Mg3Y3Zn2Al (P-62m)

The starting structure is a calculated one from the Open Quantum Materials Database.

How was it computed?
r2SCAN: meta-GGA DFT (our DFT code), gave the structure
HSE06: hybrid DFT (our DFT code), relaxed for itself
PBEsol: plane-wave DFT (our DFT code), relaxed for itself

Computing times, on virtual CPUs of a shared AMD EPYC server
Method | k-points | One run
r2SCAN (our DFT code) | 5×5×8 | 56 s on 1 CPU
PBEsol (our DFT code) | 5×5×8 | 28 s on 1 CPU
MS0 (VASP) | 5×5×8 | not given
SCAN (GPAW) | 5×5×8 | not given
HSE06 (our DFT code) | 5×5×8 | 54 s on 6 CPUs
HSEsol (our DFT code) | 5×5×8 | 55 s on 6 CPUs
One run is the wall time to compute the 9-atom cell from scratch, at fixed geometry with those k-points, plus any analysis of its bands, orbitals and charges, which differs between methods.

The resistivity is only the part that phonons cause in a perfect, ordered crystal, by the Boltzmann equation with harmonic phonons and no thermal expansion. In tests, half of 74 compounds measured 1.1 to 2 times r2SCAN's value, or 1.2 to 2.1 times PBEsol's, in part from their defects. A quarter measured more, carbides often several times as much, and a few about a third less than was computed. The mean over directions is the inverse of the mean conductivity, and is near a polycrystal's value. HSE06 tends to make a metal's bands too wide and its moments too large, so a GGA is often nearer to measurement.

Where are the atoms?
The crystal is hexagonal (P-62m). Its primitive cell in POSCAR format:
Mg3Y3Zn2Al
1.0
7.6398 0 0
-3.8199 6.6162 0
0 0 4.1097
Mg Al Zn Y
3 1 2 3
Direct
0 0.2507 0.5
0.2507 0 0.5
0.7493 0.7493 0.5
0 0 0
0.6667 0.3333 0.5
0.3333 0.6667 0.5
0 0.5839 0
0.5839 0 0
0.4161 0.4161 0

What does the calculation predict?
Method | Formation energy (eV/atom) | Volume per atom (Å³) | Resistivity from phonons at 300 K (mean over directions), in μΩ cm | Bulk modulus (GPa)
r2SCAN | −0.314 | 23.08 | 38.3 | n/a
HSE06 | −0.313 | 23.35 | n/a | 56
PBEsol | −0.268 | 22.44 | 50.0 | 59

It has no band gap in r2SCAN. It has none in HSE06 or HSEsol either. The machine-learned potential MACE-MPA-0 has no result, as it relaxes the parent to another structure.

What is known of its stability?
At 0 K, r2SCAN finds no imaginary vibration in a supercell of 108 atoms.